Relaxed structures: LiCrTiO4

One point defect at a time was put into LiCrTiO4: Cr vacancy; Li-on-Cr antisite. The perfect cell has 28 atoms. Its lattice was held, and the atoms relaxed.

A neutral Cr vacancy in LiCrTiO4 (Imma), 28-atom cell, spin-polarized, relaxed in PBEsol (Quantum ESPRESSO):
{"group": "P2/m", "cell": {"a": 5.781, "b": 5.904, "c": 8.218, "beta": 90.0}, "sites": [["Cr", "1b", 0, 0.5, 0], ["Cr", "1e", 0.5, 0.5, 0], ["Cr", "1g", 0.5, 0, 0.5], ["Li", "2m", 0.2489, 0, 0.1195], ["Li", "2n", 0.2614, 0.5, 0.375], ["O", "2m", 0.0389, 0, 0.7672], ["O", "2m", 0.4804, 0, 0.7388], ["O", "2n", 0.0225, 0.5, 0.7614], ["O", "2n", 0.4746, 0.5, 0.7708], ["O", "4o", 0.2513, 0.2853, 0.9923], ["O", "4o", 0.2769, 0.2299, 0.5167], ["Ti", "4o", 0.2395, 0.242, 0.7381]]}

A neutral Li-on-Cr antisite in LiCrTiO4 (Imma), 28-atom cell, spin-polarized, relaxed in PBEsol (Quantum ESPRESSO):
{"group": "P2/m", "cell": {"a": 5.781, "b": 5.904, "c": 8.218, "beta": 90.0}, "sites": [["Cr", "1b", 0, 0.5, 0], ["Cr", "1e", 0.5, 0.5, 0], ["Cr", "1g", 0.5, 0, 0.5], ["Li", "1c", 0, 0, 0.5], ["Li", "2m", 0.2465, 0, 0.1209], ["Li", "2n", 0.2577, 0.5, 0.3762], ["O", "2m", 0.0366, 0, 0.756], ["O", "2m", 0.4815, 0, 0.7403], ["O", "2n", 0.0243, 0.5, 0.7597], ["O", "2n", 0.4763, 0.5, 0.7667], ["O", "4o", 0.2514, 0.2817, 0.9905], ["O", "4o", 0.2695, 0.2279, 0.5166], ["Ti", "4o", 0.2457, 0.2452, 0.7432]]}
